MnNiCr2O6 (R3)

The starting structure is that of MnNiTi2O6 (R3), with Ti replaced by Cr.

Method
VASP relaxed the atoms and the lattice in PBE+U, with PBE PAW potentials (O, Cr_pv, Mn_pv, Ni_pv), a 520 eV cutoff, Gaussian smearing of 0.05 eV, U = 3.7 eV on Cr d, U = 3.9 eV on Mn d, U = 6.2 eV on Ni d and 6×6×6 k-points along the computed cell's own vectors. r2SCAN was run once at that geometry, with no U, from the same starting spins. Its potential for Cr has the 3p shell in the core. The spins are collinear and spin–orbit coupling is left out, so no moment has an orbital part. An atom's moment is the part within a sphere round it, so the atoms' moments needn't add up to the cell's. In a test, such moments on V to Ni lay typically 0.2 to 0.4 μB from measured ordered moments. In a test, a search of spin orders like the one below ended with antiparallel spins for three in four known antiferromagnets, and with parallel ones for seven in eight ferromagnets.

Computing times, on virtual CPUs of a shared server
Method | k-points | Work | Runs | Total CPU time
PBE+U (VASP) | 6×6×6 | 1 cell of 10 atoms, relaxed | 8 | 44 min
r2SCAN (VASP) | 6×6×6 | 1 cell of 10 atoms, fixed geometry | 1 | 14 min
A total includes any relaxation, mostly from another method's geometry, and further runs for band edges, spin states, other properties or references, whose cells and meshes can differ.

The PBE+U formation energy is against the pure elements, each relaxed by the same method but with no U on Cr, Mn or Ni. It includes the fitted corrections of Wang et al. (2021) that the Materials Project uses: −0.687 eV for each O, −1.999 eV for each Cr, −1.668 eV for each Mn and −2.541 eV for each Ni. In a test on known compounds, such values lay typically 0.05 eV per atom from measured enthalpies, and over 0.18 in one case of ten. It doesn't show whether the crystal is stable against other compounds.

Structure
The crystal is trigonal, R3 (No. 146, hexagonal axes), with a = 5.064 Å, c = 13.655 Å. These and the sites are of the conventional cell, and the computed one has 10 atoms.

Element | Site | Position | Spin moment in PBE+U (μB) | Spin moment in r2SCAN (μB)
O | 9b | 0.6541, 0.0158, 0.0842 | −0.05 | 0.03
O | 9b | 0.3004, 0.0125, 0.2502 | −0.07 | 0.00
Cr | 3a | 0, 0, 0.8489 | 2.93 | 2.84
Cr | 3a | 0, 0, 0.1507 | 2.95 | 2.87
Mn | 3a | 0, 0, 0.3495 | 3.45 | 3.27
Ni | 3a | 0, 0, 0.6471 | 1.79 | 1.68

Results
Net spin moment of the 10-atom cell: PBE+U gives 11.00 μB, r2SCAN gives 11.00 μB
Formation energy: PBE+U gives −1.969 eV/atom
Volume: PBE+U gives 10.11 Å³ per atom

In PBE+U the state given has parallel spins, and a gap at the computed k-points. Its spins started with sizes of 4 μB on Cr, 5 μB on Mn and 1 μB on Ni. The crystal was first relaxed from a start with parallel spins, and two other patterns of signs were then tried at that geometry. The first state is the one given. The nearest other had antiparallel spins that don't cancel, with a net moment of 1.00 μB for this cell, and lay 10 meV per atom of Cr, Mn or Ni above it. So small a difference leaves the true order open. The relaxation kept the symmetry of the atoms and their starting spins. Any distortions of under 0.02 Å were then averaged out.